Relaxed structures: CdMgO2

In CdMgO2, every Mg atom was replaced by Ge or Pb. Each began in the structure of CdMgO2, and the atoms and the lattice relaxed within its symmetry.

CdPbO2 (P4/nmm), unstable to distortion according to a learned potential, relaxed in r2SCAN+rVV10 (VASP):
{"group": "P4/nmm", "origin": 2, "cell": {"a": 4.113, "c": 7.91}, "sites": [["Cd", "2c", 0.25, 0.25, 0.9098], ["O", "4f", 0.25, 0.75, 0.1972], ["Pb", "2c", 0.25, 0.25, 0.3434]]}
